Relaxed structures: V3Mn4Si

In V3Mn4Si, every Mn atom was replaced by Cr, Co or Re. Each began in the structure of V3Mn4Si, and the atoms and the lattice relaxed within its symmetry.

V3Mn4Si (Pmmm), spin-polarized, relaxed in PBEsol (Quantum ESPRESSO):
{"group": "Pmmm", "cell": {"a": 2.846, "b": 3.962, "c": 7.956}, "sites": [["Mn", "1f", 0.5, 0.5, 0], ["Mn", "1h", 0.5, 0.5, 0.5], ["Mn", "2s", 0.5, 0, 0.2492], ["Si", "1c", 0, 0, 0.5], ["V", "1a", 0, 0, 0], ["V", "2r", 0, 0.5, 0.2568]]}

V3Cr4Si (Pmmm), relaxed in PBEsol (Quantum ESPRESSO):
{"group": "Pmmm", "cell": {"a": 2.923, "b": 3.995, "c": 8.079}, "sites": [["Cr", "1f", 0.5, 0.5, 0], ["Cr", "1h", 0.5, 0.5, 0.5], ["Cr", "2s", 0.5, 0, 0.2496], ["Si", "1c", 0, 0, 0.5], ["V", "1a", 0, 0, 0], ["V", "2r", 0, 0.5, 0.2589]]}

V3Co4Si (Pmmm), spin-polarized, relaxed in PBEsol (Quantum ESPRESSO):
{"group": "Pmmm", "cell": {"a": 2.869, "b": 3.969, "c": 7.958}, "sites": [["Co", "1f", 0.5, 0.5, 0], ["Co", "1h", 0.5, 0.5, 0.5], ["Co", "2s", 0.5, 0, 0.2603], ["Si", "1c", 0, 0, 0.5], ["V", "1a", 0, 0, 0], ["V", "2r", 0, 0.5, 0.2496]]}

V3Re4Si (Pmmm), relaxed in PBEsol (Quantum ESPRESSO):
{"group": "Pmmm", "cell": {"a": 3.005, "b": 4.211, "c": 8.476}, "sites": [["Re", "1f", 0.5, 0.5, 0], ["Re", "1h", 0.5, 0.5, 0.5], ["Re", "2s", 0.5, 0, 0.2499], ["Si", "1c", 0, 0, 0.5], ["V", "1a", 0, 0, 0], ["V", "2r", 0, 0.5, 0.2517]]}

V3Re4Si (Pmmm), held on the lattice of V3Mn4Si, relaxed in r2SCAN (VASP):
{"group": "Pmmm", "cell": {"a": 3.092, "b": 4.145, "c": 8.328}, "sites": [["Re", "1f", 0.5, 0.5, 0], ["Re", "1h", 0.5, 0.5, 0.5], ["Re", "2s", 0.5, 0, 0.2501], ["Si", "1c", 0, 0, 0.5], ["V", "1a", 0, 0, 0], ["V", "2r", 0, 0.5, 0.2542]]}

V3Re4Si (Pmmm), held on the lattice of V3Mn4Si, relaxed in PBEsol (Quantum ESPRESSO):
{"group": "Pmmm", "cell": {"a": 2.846, "b": 3.962, "c": 7.956}, "sites": [["Re", "1f", 0.5, 0.5, 0], ["Re", "1h", 0.5, 0.5, 0.5], ["Re", "2s", 0.5, 0, 0.251], ["Si", "1c", 0, 0, 0.5], ["V", "1a", 0, 0, 0], ["V", "2r", 0, 0.5, 0.2521]]}
